Relaxed structures: Nb4B2SnS

Films of Nb4B2SnS with (11-20) faces were cut to different thicknesses. Each has the bulk's composition, and bare surfaces. Indices refer to the conventional cell of the ordered crystal (P-6m2). The in-plane lattice was held at the bulk's, and all atoms relaxed.

The (11-20) surface of Nb4B2SnS (P-6m2), 4.9 Å film, relaxed in r2SCAN:
24
Lattice="12.7281 0 0 0 5.7763 0 0 0 16.2994" pbc="T T F"
S 6.364 1.147 6.195
B 3.499 4.826 6.509
B 9.229 4.826 6.509
Sn 0 2.711 6.614
Nb 2.195 0.787 6.839
Nb 10.533 0.787 6.839
Nb 4.767 3.039 6.759
Nb 7.961 3.039 6.759
Nb 4.723 0.073 8.15
Nb 8.005 0.073 8.15
B 3.502 1.937 8.15
B 9.226 1.937 8.15
Nb 2.326 3.84 8.15
Nb 10.402 3.84 8.15
S 6.364 4.078 8.15
Sn 0 5.447 8.15
Nb 2.195 0.787 9.461
Nb 10.533 0.787 9.461
Nb 4.767 3.039 9.541
Nb 7.961 3.039 9.541
Sn 0 2.711 9.685
B 3.499 4.826 9.791
B 9.229 4.826 9.791
S 6.364 1.147 10.104

The (11-20) surface of Nb4B2SnS (P-6m2), 4.9 Å film, relaxed in PBEsol:
24
Lattice="12.673 0 0 0 5.7146 0 0 0 16.2994" pbc="T T F"
S 6.337 1.064 6.277
B 3.5 4.782 6.533
B 9.173 4.782 6.533
Sn 0 2.688 6.627
Nb 4.732 2.969 6.646
Nb 7.941 2.969 6.646
Nb 2.264 0.858 6.84
Nb 10.409 0.858 6.84
Nb 4.772 0.043 8.15
Nb 7.901 0.043 8.15
B 3.595 1.952 8.15
B 9.078 1.952 8.15
Nb 2.323 3.801 8.15
Nb 10.35 3.801 8.15
S 6.337 3.851 8.15
Sn 0 5.48 8.15
Nb 2.264 0.858 9.459
Nb 10.409 0.858 9.459
Sn 0 2.688 9.673
Nb 4.732 2.969 9.653
Nb 7.941 2.969 9.653
B 3.5 4.782 9.767
B 9.173 4.782 9.767
S 6.337 1.064 10.023

The (11-20) surface of Nb4B2SnS (P-6m2), 6.6 Å film, relaxed in r2SCAN:
32
Lattice="12.7281 0 0 0 5.7763 0 0 0 17.9492" pbc="T T F"
S 6.364 1.138 6.197
Sn 0 2.629 6.339
B 3.412 4.782 6.523
B 9.316 4.782 6.523
Nb 2.359 0.952 6.602
Nb 10.369 0.952 6.602
Nb 4.627 2.92 6.707
Nb 8.101 2.92 6.707
Sn 0 0.014 7.93
Nb 4.671 0.02 8.121
Nb 8.057 0.02 8.121
Nb 2.196 3.857 8.107
Nb 10.532 3.857 8.107
B 3.405 1.94 8.23
B 9.323 1.94 8.23
S 6.364 3.859 8.16
B 3.405 4.828 9.719
B 9.323 4.828 9.719
Nb 2.196 0.969 9.842
S 6.364 0.971 9.789
Nb 10.532 0.969 9.842
Nb 4.671 2.909 9.828
Nb 8.057 2.909 9.828
Sn 0 2.902 10.019
Nb 4.627 0.032 11.242
Nb 8.101 0.032 11.242
Nb 2.359 3.84 11.347
Nb 10.369 3.84 11.347
B 3.412 1.894 11.426
B 9.316 1.894 11.426
Sn 0 5.517 11.61
S 6.364 4.027 11.752

The (11-20) surface of Nb4B2SnS (P-6m2), 6.6 Å film, relaxed in PBEsol:
32
Lattice="12.673 0 0 0 5.7146 0 0 0 17.9492" pbc="T T F"
S 6.337 1.091 6.27
Sn 0 2.655 6.435
B 3.404 4.74 6.534
B 9.269 4.74 6.534
Nb 2.324 0.938 6.632
Nb 10.349 0.938 6.632
Nb 4.635 2.881 6.722
Nb 8.038 2.881 6.722
Sn 0 5.711 7.973
Nb 4.678 0.021 8.13
Nb 7.995 0.021 8.13
Nb 2.211 3.819 8.128
Nb 10.462 3.819 8.128
B 3.413 1.916 8.224
B 9.26 1.916 8.224
S 6.337 3.819 8.164
B 3.413 4.773 9.725
B 9.26 4.773 9.725
Nb 2.211 0.962 9.821
S 6.337 0.961 9.785
Nb 10.462 0.962 9.821
Nb 4.678 2.879 9.819
Nb 7.995 2.879 9.819
Sn 0 2.854 9.976
Nb 4.635 0.024 11.227
Nb 8.038 0.024 11.227
Nb 2.324 3.796 11.317
Nb 10.349 3.796 11.317
B 3.404 1.882 11.415
B 9.269 1.882 11.415
Sn 0 5.512 11.514
S 6.337 3.948 11.679

The (11-20) surface of Nb4B2SnS (P-6m2), 8.2 Å film, relaxed in r2SCAN:
40
Lattice="12.7281 0 0 0 5.7763 0 0 0 19.5989" pbc="T T F"
S 6.364 1.105 6.207
Sn 0 2.663 6.347
B 3.406 4.783 6.532
B 9.322 4.783 6.532
Nb 2.359 0.974 6.608
Nb 10.369 0.974 6.608
Nb 4.606 2.884 6.667
Nb 8.122 2.884 6.667
Sn 0 0.016 7.959
Nb 4.675 0.018 8.069
Nb 8.053 0.018 8.069
Nb 2.212 3.845 8.117
Nb 10.516 3.845 8.117
S 6.364 3.886 8.074
B 3.444 1.948 8.213
B 9.285 1.948 8.213
Nb 2.294 0.941 9.799
Nb 10.434 0.941 9.799
S 6.364 0.957 9.799
Sn 0 2.803 9.799
Nb 4.681 2.951 9.799
Nb 8.048 2.951 9.799
B 3.428 4.829 9.799
B 9.3 4.829 9.799
B 3.444 1.948 11.386
B 9.285 1.948 11.386
Nb 4.675 0.018 11.53
Nb 8.053 0.018 11.53
Nb 2.212 3.845 11.482
Nb 10.516 3.845 11.482
S 6.364 3.886 11.525
Sn 0 0.016 11.64
Nb 4.606 2.884 12.932
Nb 8.122 2.884 12.932
Nb 2.359 0.974 12.991
Nb 10.369 0.974 12.991
B 3.406 4.783 13.067
B 9.322 4.783 13.067
Sn 0 2.663 13.252
S 6.364 1.105 13.392

The (11-20) surface of Nb4B2SnS (P-6m2), 8.2 Å film, relaxed in PBEsol:
40
Lattice="12.673 0 0 0 5.7146 0 0 0 19.5989" pbc="T T F"
S 6.337 1.071 6.271
Sn 0 2.682 6.428
B 3.401 4.74 6.548
B 9.272 4.74 6.548
Nb 2.326 0.953 6.647
Nb 10.347 0.953 6.647
Nb 4.623 2.856 6.702
Nb 8.05 2.856 6.702
Sn 0 5.713 7.986
Nb 4.675 0.016 8.099
Nb 7.998 0.016 8.099
Nb 2.219 3.808 8.143
S 6.337 3.844 8.093
Nb 10.454 3.808 8.143
B 3.441 1.92 8.219
B 9.232 1.92 8.219
Nb 2.279 0.934 9.799
S 6.337 0.941 9.799
Nb 10.394 0.934 9.799
Sn 0 2.785 9.799
Nb 4.682 2.91 9.799
Nb 7.991 2.91 9.799
B 3.425 4.78 9.799
B 9.248 4.78 9.799
B 3.441 1.92 11.38
B 9.232 1.92 11.38
Nb 4.675 0.016 11.5
Nb 7.998 0.016 11.5
Nb 2.219 3.808 11.456
S 6.337 3.844 11.505
Nb 10.454 3.808 11.456
Sn 0 5.713 11.613
Nb 4.623 2.856 12.897
Nb 8.05 2.856 12.897
Nb 2.326 0.953 12.952
Nb 10.347 0.953 12.952
B 3.401 4.74 13.051
B 9.272 4.74 13.051
Sn 0 2.682 13.171
S 6.337 1.071 13.327
